Computed properties of Y3Pd2Sn3 (P-62m)

The starting structure is a calculated one from the Alexandria database (agm002384404).

We optimised the atoms and lattice with plane-wave r2SCAN in our DFT code, keeping the symmetry. For comparison we relaxed it with PBEsol (our DFT code) and the machine-learned potential MACE-MPA-0.

Computing times, on virtual CPUs of a shared AMD EPYC server
Method | k-points | One run
r2SCAN (our DFT code) | 6×6×10 | 1.8 min on 1 CPU
r2SCAN (VASP) | 6×6×10 | not given
PBEsol (our DFT code) | 6×6×10 | 64 s on 1 CPU
r2SCAN+SOC (our DFT code) | 6×6×10 | 2.4 min on 2 CPUs
HSE06 (our DFT code) | 6×6×10 | 63 s on 12 CPUs
MACE-MPA-0 | n/a | under 1 s on 1 CPU
One run is the wall time to compute the 8-atom cell from scratch, at fixed geometry with those k-points, plus any analysis of its bands, orbitals and charges, which differs between methods.

The density of states is a broadened average over interpolated bands, and can be 20% or more from the value at the Fermi level itself.

data_Y3Pd2Sn3
_symmetry_space_group_name_H-M 'P-62m'
_symmetry_Int_Tables_number 189
_cell_length_a 7.599
_cell_length_b 7.599
_cell_length_c 3.77
_cell_angle_alpha 90
_cell_angle_beta 90
_cell_angle_gamma 120
loop_
_atom_site_label
_atom_site_fract_x
_atom_site_fract_y
_atom_site_fract_z
Y1 0 0.3975 0
Pd1 0.3333 0.6667 0.5
Sn1 0 0.7452 0.5

At 0 K, PBEsol finds no imaginary vibration at the zone centre.

Property | r2SCAN | PBEsol | MACE-MPA-0
Formation energy (eV/atom) | −0.892 | −0.892 | −0.843
Volume per atom (Å³) | 23.57 | 22.73 | 24.08
Bulk modulus (GPa) | n/a | 82 | 70
Density of states at E_F (states/eV per atom) | 0.49 | 0.51 | n/a
Highest phonon at Γ (cm⁻¹) | n/a | 182 | 159

It has no band gap in r2SCAN. It has none in HSE06 either.